Relaxed structures: InNbO4

The amount of Lu in InNbO4 was varied, by putting it in place of one Nb atom in cells of 48 and 24 atoms. In each cell the atoms and the lattice relaxed.

Lu substituting for Nb in InNbO4 (P2/c), 12.5% Lu, spin-polarized, relaxed in HSE06:
{"group": "C2", "cell": {"a": 14.177, "b": 11.67, "c": 9.704, "beta": 132.8}, "sites": [["In", "4c", 0.0007, 0.4628, 0.2523], ["In", "4c", 0.0041, 0.9729, 0.7452], ["In", "4c", 0.2413, 0.2856, 0.0024], ["In", "4c", 0.2493, 0.2864, 0.4987], ["Lu", "2a", 0, 0.702, 0], ["Nb", "2a", 0, 0.2101, 0], ["Nb", "2b", 0, 0.2153, 0.5], ["Nb", "2b", 0, 0.7107, 0.5], ["Nb", "4c", 0.2487, 0.5395, 0.2536], ["Nb", "4c", 0.2491, 0.0354, 0.2505], ["O", "4c", 0.0672, 0.809, 0.4289], ["O", "4c", 0.0699, 0.3142, 0.9419], ["O", "4c", 0.075, 0.3162, 0.446], ["O", "4c", 0.083, 0.8244, 0.9324], ["O", "4c", 0.0899, 0.0755, 0.4862], ["O", "4c", 0.0931, 0.5712, 0.4883], ["O", "4c", 0.0945, 0.0743, 0.9869], ["O", "4c", 0.1001, 0.5665, 0.9879], ["O", "4c", 0.154, 0.1792, 0.7637], ["O", "4c", 0.1561, 0.176, 0.262], ["O", "4c", 0.1581, 0.6774, 0.7608], ["O", "4c", 0.1678, 0.9356, 0.2939], ["O", "4c", 0.1726, 0.6723, 0.2848], ["O", "4c", 0.1742, 0.9356, 0.7956], ["O", "4c", 0.1775, 0.4347, 0.3107], ["O", "4c", 0.1782, 0.4362, 0.8077]]}

Lu substituting for Nb in InNbO4 (P2/c), 12.5% Lu, spin-polarized, relaxed in PBEsol:
{"group": "C2", "cell": {"a": 14.138, "b": 11.666, "c": 9.729, "beta": 132.85}, "sites": [["In", "4c", 0.0008, 0.464, 0.7493], ["In", "4c", 0.0028, 0.9663, 0.7495], ["In", "4c", 0.2476, 0.2873, 0.4958], ["In", "4c", 0.2477, 0.2852, 0.0019], ["Lu", "2a", 0, 0.7117, 0], ["Nb", "2a", 0, 0.2126, 0], ["Nb", "2b", 0, 0.213, 0.5], ["Nb", "2b", 0, 0.7111, 0.5], ["Nb", "4c", 0.248, 0.036, 0.2485], ["Nb", "4c", 0.2493, 0.5378, 0.2511], ["O", "4c", 0.0736, 0.3151, 0.4439], ["O", "4c", 0.0742, 0.3146, 0.9445], ["O", "4c", 0.0747, 0.8119, 0.4436], ["O", "4c", 0.0831, 0.8248, 0.9381], ["O", "4c", 0.0894, 0.0737, 0.4832], ["O", "4c", 0.0938, 0.5724, 0.4873], ["O", "4c", 0.0939, 0.0758, 0.9865], ["O", "4c", 0.0998, 0.5689, 0.9893], ["O", "4c", 0.1562, 0.1761, 0.2622], ["O", "4c", 0.1565, 0.1766, 0.7631], ["O", "4c", 0.1571, 0.6753, 0.7615], ["O", "4c", 0.1701, 0.673, 0.2841], ["O", "4c", 0.1724, 0.9349, 0.3016], ["O", "4c", 0.1733, 0.9338, 0.7947], ["O", "4c", 0.1736, 0.4355, 0.306], ["O", "4c", 0.1752, 0.4367, 0.8049]]}

Lu substituting for Nb in InNbO4 (P2/c), 12.5% Lu, spin-polarized, relaxed in r2SCAN:
{"group": "C2", "cell": {"a": 14.202, "b": 11.677, "c": 9.727, "beta": 132.86}, "sites": [["In", "4c", 0.0001, 0.4631, 0.2511], ["In", "4c", 0.0041, 0.9712, 0.7465], ["In", "4c", 0.2438, 0.2854, 0.0022], ["In", "4c", 0.2488, 0.2868, 0.4982], ["Lu", "2a", 0, 0.7056, 0], ["Nb", "2a", 0, 0.2117, 0], ["Nb", "2b", 0, 0.2151, 0.5], ["Nb", "2b", 0, 0.71, 0.5], ["Nb", "4c", 0.2483, 0.0349, 0.2497], ["Nb", "4c", 0.2487, 0.539, 0.2527], ["O", "4c", 0.0686, 0.8102, 0.431], ["O", "4c", 0.0719, 0.3151, 0.9434], ["O", "4c", 0.0752, 0.3169, 0.4461], ["O", "4c", 0.082, 0.8239, 0.933], ["O", "4c", 0.0901, 0.0752, 0.4851], ["O", "4c", 0.0932, 0.5716, 0.4874], ["O", "4c", 0.0945, 0.0748, 0.9865], ["O", "4c", 0.0996, 0.5682, 0.9872], ["O", "4c", 0.1543, 0.178, 0.7641], ["O", "4c", 0.156, 0.1758, 0.2628], ["O", "4c", 0.158, 0.6767, 0.7613], ["O", "4c", 0.1682, 0.9346, 0.2954], ["O", "4c", 0.1711, 0.6733, 0.2836], ["O", "4c", 0.1739, 0.9342, 0.7951], ["O", "4c", 0.1761, 0.4344, 0.309], ["O", "4c", 0.1773, 0.4355, 0.8071]]}

Lu substituting for Nb in InNbO4 (P2/c), 25% Lu, spin-polarized, relaxed in HSE06:
24
Lattice="-4.7845 0 -5.3533 4.8519 0 -5.2259 4.8182 -5.8922 0.0637" pbc="T T T"
In 0.059 -0.988 -9.257
Nb 2.381 -3.948 -9.199
O 3.642 -5.197 -8.383
O 3.484 -2.296 -8.208
O 1.443 -3.562 -7.504
O 1.104 -0.772 -7.287
In 4.87 -4.788 -6.619
Nb 2.451 -1.934 -6.58
O 3.798 -0.772 -5.874
O -0.979 -0.593 -5.797
O 3.46 -3.562 -5.656
O -1.294 -3.61 -5.522
O 1.419 -2.296 -4.953
O 1.261 -5.197 -4.777
O 6.019 -5.159 -4.67
O 6.193 -2.392 -4.672
Nb 2.521 -3.948 -3.961
In 0.025 -1.05 -3.967
O 3.668 -5.159 -3.137
O 3.494 -2.392 -3.135
O 1.345 -3.61 -2.413
O 1.029 -0.593 -2.137
Lu 2.418 -2.1 -1.291
In 4.817 -4.788 -1.188

Lu substituting for Nb in InNbO4 (P2/c), 25% Lu, spin-polarized, relaxed in PBEsol:
24
Lattice="-4.8047 0 -5.2769 4.9261 0 -5.1993 4.8654 -5.8725 0.0388" pbc="T T T"
In 0.106 -1.002 -9.167
Nb 2.55 -3.966 -9.119
O 3.777 -5.188 -8.307
O 3.545 -2.314 -8.169
O 1.493 -3.54 -7.462
O 1.241 -0.74 -7.301
In 4.957 -4.827 -6.499
Nb 2.509 -1.927 -6.528
O 3.776 -0.74 -5.756
O -0.961 -0.616 -5.698
O 3.524 -3.54 -5.594
O -1.279 -3.599 -5.494
O 1.472 -2.314 -4.888
O 1.24 -5.188 -4.75
O 6.127 -5.115 -4.669
O 6.278 -2.379 -4.694
Nb 2.467 -3.966 -3.938
In 0.045 -1.025 -3.929
O 3.695 -5.115 -3.11
O 3.544 -2.379 -3.086
O 1.37 -3.599 -2.363
O 1.052 -0.616 -2.16
In 4.865 -4.827 -1.281
Lu 2.448 -1.949 -1.29

Lu substituting for Nb in InNbO4 (P2/c), 25% Lu, spin-polarized, relaxed in r2SCAN:
24
Lattice="-4.7973 0 -5.3415 4.8735 0 -5.2221 4.8354 -5.8961 0.0597" pbc="T T T"
Nb 2.432 -3.958 -9.203
In 0.067 -0.989 -9.243
O 3.682 -5.196 -8.371
O 3.502 -2.304 -8.208
O 1.449 -3.559 -7.504
O 1.135 -0.761 -7.302
In 4.893 -4.814 -6.576
Nb 2.465 -1.965 -6.572
O 3.796 -0.761 -5.843
O -0.962 -0.62 -5.791
O 3.482 -3.559 -5.641
O -1.293 -3.611 -5.539
O 1.428 -2.304 -4.937
O 1.248 -5.196 -4.773
O 6.051 -5.163 -4.68
O 6.222 -2.379 -4.687
In 0.029 -1.035 -3.961
Nb 2.499 -3.958 -3.941
O 3.677 -5.163 -3.124
O 3.506 -2.379 -3.117
O 1.35 -3.611 -2.384
O 1.019 -0.62 -2.132
Lu 2.427 -2.033 -1.291
In 4.835 -4.814 -1.227
